Relaxed structures: Zr2N2O

Films of Zr2N2O with (010) faces were cut to different thicknesses. Each has the bulk's composition, and bare surfaces. Indices refer to the conventional cell of the ordered crystal (C2/m). The in-plane lattice was held at the bulk's, and all atoms relaxed.

The (010) surface of Zr2N2O (C2/m), 4.3 Å film, relaxed in HSE06:
20
Lattice="9.7753 0.0402 0 -1.5609 6.7468 0 0 0 15.1348" pbc="T T F"
O 6.2 0.106 6.325
O 2.014 6.681 6.325
Zr 1.533 0.611 6.54
Zr 6.682 6.176 6.54
N 9.223 1.324 6.571
N 2.754 2.679 6.614
N 5.461 4.108 6.614
N -1.009 5.463 6.571
Zr 4.738 1.719 6.675
Zr 3.477 5.068 6.675
N 1.354 0.715 8.521
Zr 9.145 1.714 8.46
Zr -0.93 5.073 8.46
N 6.861 6.072 8.521
N 4.659 2.11 8.564
Zr 2.574 2.783 8.594
Zr 5.64 4.004 8.594
N 3.555 4.677 8.564
O 7.682 3.328 8.81
O 0.532 3.459 8.81

The (010) surface of Zr2N2O (C2/m), 4.3 Å film, relaxed in PBEsol:
20
Lattice="9.7347 0.0001 0 -1.5813 6.5875 0 0 0 15.1348" pbc="T T F"
O 6.183 0.094 6.298
O 1.971 6.494 6.298
Zr 1.526 0.609 6.501
N 9.185 1.28 6.543
N -1.032 5.307 6.543
Zr 6.627 5.979 6.501
N 2.728 2.645 6.628
N 5.425 3.943 6.628
Zr 4.737 1.682 6.679
Zr 3.417 4.905 6.679
N 1.349 0.649 8.507
Zr 9.075 1.611 8.456
Zr -0.921 4.976 8.456
N 6.805 5.939 8.507
N 4.626 2.014 8.591
Zr 2.551 2.685 8.634
Zr 5.603 3.902 8.634
N 3.527 4.574 8.591
O 7.629 3.2 8.837
O 0.525 3.388 8.837

The (010) surface of Zr2N2O (C2/m), 4.3 Å film, relaxed in r2SCAN:
20
Lattice="9.8116 0.0359 0 -1.5695 6.7208 0 0 0 15.1348" pbc="T T F"
O 6.226 0.107 6.315
O 2.017 6.65 6.315
Zr 1.541 0.61 6.523
Zr 6.701 6.146 6.523
N 9.254 1.324 6.558
N 2.761 2.688 6.617
N 5.482 4.069 6.617
N -1.012 5.432 6.558
Zr 4.768 1.72 6.673
Zr 3.474 5.037 6.673
N 1.36 0.691 8.518
Zr 9.165 1.694 8.462
Zr -0.922 5.063 8.462
N 6.882 6.066 8.518
N 4.678 2.09 8.577
Zr 2.58 2.768 8.612
Zr 5.662 3.989 8.612
N 3.564 4.667 8.577
O 7.707 3.307 8.82
O 0.535 3.449 8.82

The (010) surface of Zr2N2O (C2/m), 4.3 Å film, relaxed in r2SCAN+D3(BJ)-ATM:
20
Lattice="9.7834 0.0266 0 -1.5712 6.6619 0 0 0 15.1348" pbc="T T F"
O 6.211 0.106 6.301
O 2.001 6.583 6.301
Zr 1.536 0.611 6.509
Zr 6.676 6.078 6.509
N 9.225 1.315 6.55
N 2.747 2.675 6.623
N 5.465 4.014 6.623
N -1.013 5.373 6.55
Zr 4.765 1.709 6.675
Zr 3.448 4.979 6.675
N 1.359 0.669 8.512
Zr 9.125 1.662 8.46
Zr -0.913 5.027 8.46
N 6.853 6.019 8.512
N 4.664 2.056 8.585
Zr 2.57 2.733 8.626
Zr 5.642 3.955 8.626
N 3.548 4.633 8.585
O 7.679 3.265 8.834
O 0.534 3.423 8.834

The (010) surface of Zr2N2O (C2/m), 6.4 Å film, relaxed in HSE06:
30
Lattice="9.7753 0.0402 0 -1.5609 6.7468 0 0 0 17.2696" pbc="T T F"
O 6.207 0.074 6.26
O 2.008 6.713 6.26
Zr 1.486 0.522 6.569
N 9.245 1.28 6.62
Zr 4.672 1.763 6.608
N 2.842 2.749 6.558
N 5.372 4.038 6.558
Zr 3.543 5.024 6.608
N -1.03 5.507 6.62
Zr 6.729 6.265 6.569
N 1.489 0.752 8.635
Zr 9.135 1.82 8.635
N 4.714 1.986 8.635
Zr 2.476 2.822 8.635
O 7.687 3.292 8.635
O 0.528 3.495 8.635
Zr 5.738 3.965 8.635
N 3.501 4.801 8.635
Zr -0.921 4.967 8.635
N 6.725 6.035 8.635
N 9.245 1.28 10.65
N -1.03 5.507 10.65
Zr 1.486 0.522 10.701
Zr 4.672 1.763 10.661
N 2.842 2.749 10.711
N 5.372 4.038 10.711
Zr 3.543 5.024 10.661
Zr 6.729 6.265 10.701
O 6.207 0.074 11.01
O 2.008 6.713 11.01

The (010) surface of Zr2N2O (C2/m), 6.4 Å film, relaxed in PBEsol:
30
Lattice="9.7347 0.0001 0 -1.5813 6.5875 0 0 0 17.2696" pbc="T T F"
O 6.178 0.095 6.232
O 1.975 6.493 6.232
Zr 1.484 0.51 6.541
Zr 6.67 6.078 6.541
N 9.225 1.252 6.593
Zr 4.699 1.715 6.6
N 2.807 2.685 6.552
N 5.347 3.903 6.552
Zr 3.454 4.873 6.6
N -1.072 5.336 6.593
N 1.481 0.647 8.635
Zr 9.071 1.704 8.635
N 4.688 1.897 8.635
Zr 2.457 2.709 8.635
O 7.626 3.165 8.635
O 0.527 3.422 8.635
Zr 5.696 3.879 8.635
N 3.466 4.69 8.635
Zr -0.918 4.884 8.635
N 6.672 5.941 8.635
Zr 1.484 0.51 10.729
N 9.225 1.252 10.676
Zr 4.699 1.715 10.67
N 2.807 2.685 10.717
N 5.347 3.903 10.717
Zr 3.454 4.873 10.67
N -1.072 5.336 10.676
Zr 6.67 6.078 10.729
O 6.178 0.095 11.037
O 1.975 6.493 11.037

The (010) surface of Zr2N2O (C2/m), 6.4 Å film, relaxed in r2SCAN:
30
Lattice="9.8116 0.0359 0 -1.5695 6.7208 0 0 0 17.2696" pbc="T T F"
O 6.227 0.091 6.248
O 2.015 6.666 6.248
Zr 1.497 0.515 6.551
N 9.284 1.285 6.604
Zr 4.715 1.76 6.599
N 2.849 2.744 6.551
N 5.393 4.013 6.551
Zr 3.528 4.997 6.599
N -1.042 5.472 6.604
Zr 6.746 6.241 6.551
N 1.498 0.717 8.635
Zr 9.158 1.799 8.635
N 4.741 1.969 8.635
Zr 2.481 2.798 8.635
O 7.71 3.274 8.635
O 0.532 3.483 8.635
Zr 5.761 3.959 8.635
N 3.502 4.788 8.635
Zr -0.916 4.958 8.635
N 6.744 6.04 8.635
Zr 1.497 0.515 10.718
N 9.284 1.285 10.666
Zr 4.715 1.76 10.67
N 2.849 2.744 10.719
N 5.393 4.013 10.719
Zr 3.528 4.997 10.67
N -1.042 5.472 10.666
Zr 6.746 6.241 10.718
O 6.227 0.091 11.022
O 2.015 6.666 11.022

The (010) surface of Zr2N2O (C2/m), 6.4 Å film, relaxed in r2SCAN+D3(BJ)-ATM:
30
Lattice="9.7834 0.0266 0 -1.5712 6.6619 0 0 0 17.2696" pbc="T T F"
O 6.208 0.103 6.238
O 2.004 6.585 6.238
Zr 1.493 0.512 6.54
N 2.833 2.721 6.549
N 5.379 3.968 6.549
Zr 6.719 6.176 6.54
N 9.261 1.277 6.595
Zr 4.721 1.745 6.597
Zr 3.492 4.943 6.597
N -1.048 5.411 6.595
N 1.494 0.683 8.635
Zr 9.12 1.762 8.635
N 4.729 1.94 8.635
Zr 2.472 2.759 8.635
O 7.68 3.234 8.635
O 0.533 3.455 8.635
Zr 5.74 3.93 8.635
N 3.483 4.749 8.635
Zr -0.908 4.927 8.635
N 6.718 6.005 8.635
Zr 1.493 0.512 10.729
N 9.261 1.277 10.675
Zr 4.721 1.745 10.673
N 2.833 2.721 10.721
N 5.379 3.968 10.721
Zr 3.492 4.943 10.673
N -1.048 5.411 10.675
Zr 6.719 6.176 10.729
O 6.208 0.103 11.032
O 2.004 6.585 11.032
